Computed properties of HfTi4N5 (C2/m)

The starting structure is that of TiN (Fm-3m), with 1/5 of the Ti replaced by Hf in one ordered arrangement.

Method
VASP relaxed the cell in PBEsol, with PBE PAW potentials (N, Ti_sv, Hf_pv), a 520 eV cutoff, Gaussian smearing of 0.1 eV. A copy was also relaxed with the machine-learned potential SevenNet-l3i5.

Computing times, on virtual CPUs of a shared server
Method | k-points | One run
PBEsol (VASP) | 11×11×11 | 3.2 min on 8 CPUs
r2SCAN (VASP) | 11×11×11 | 4.1 min on 16 CPUs
SevenNet-l3i5 | n/a | 1 s on 1 CPU
One run is the wall time to compute the 10-atom cell from scratch, at fixed geometry with those k-points, plus any analysis of its bands, orbitals and charges, which differs between methods.

The density of states is a broadened average over interpolated bands, and can be 20% or more from the value at the Fermi level itself.

Structure
The crystal is monoclinic (C2/m). Its primitive cell in JSON:
{"lattice_angstrom": [[0.0, -3.0264, 0.0], [-5.0072, 1.5132, -0.0043], [-1.3712, -1.5132, -6.4496]], "species": ["N", "N", "N", "N", "N", "Ti", "Ti", "Ti", "Ti", "Hf"], "fractional": [[0.1033, 0.9017, 0.695], [0.8967, 0.0983, 0.305], [0.7067, 0.3109, 0.8975], [0.5, 0.5, 0.5], [0.2933, 0.6891, 0.1025], [0.8059, 0.204, 0.5922], [0.5959, 0.4026, 0.2108], [0.4041, 0.5974, 0.7892], [0.1941, 0.796, 0.4078], [0.0, 0.0, 0.0]]}

Properties
Property | PBEsol | SevenNet-l3i5
Formation energy (eV/atom) | −1.946 | −1.770
Volume per atom (Å³) | 9.77 | 10.06
Bulk modulus (GPa) | n/a | 282
Density of states at E_F (states/eV per atom) | 0.40 | n/a

It has no band gap in PBEsol, and the states at the Fermi level are mainly Ti d.

Experiment
A sample of this composition has been made, with a cell that fits Fm-3m (Prokhorov et al., 2019).

Stability
At 0 K, SevenNet-l3i5 finds no imaginary vibration in a supercell of 40 atoms.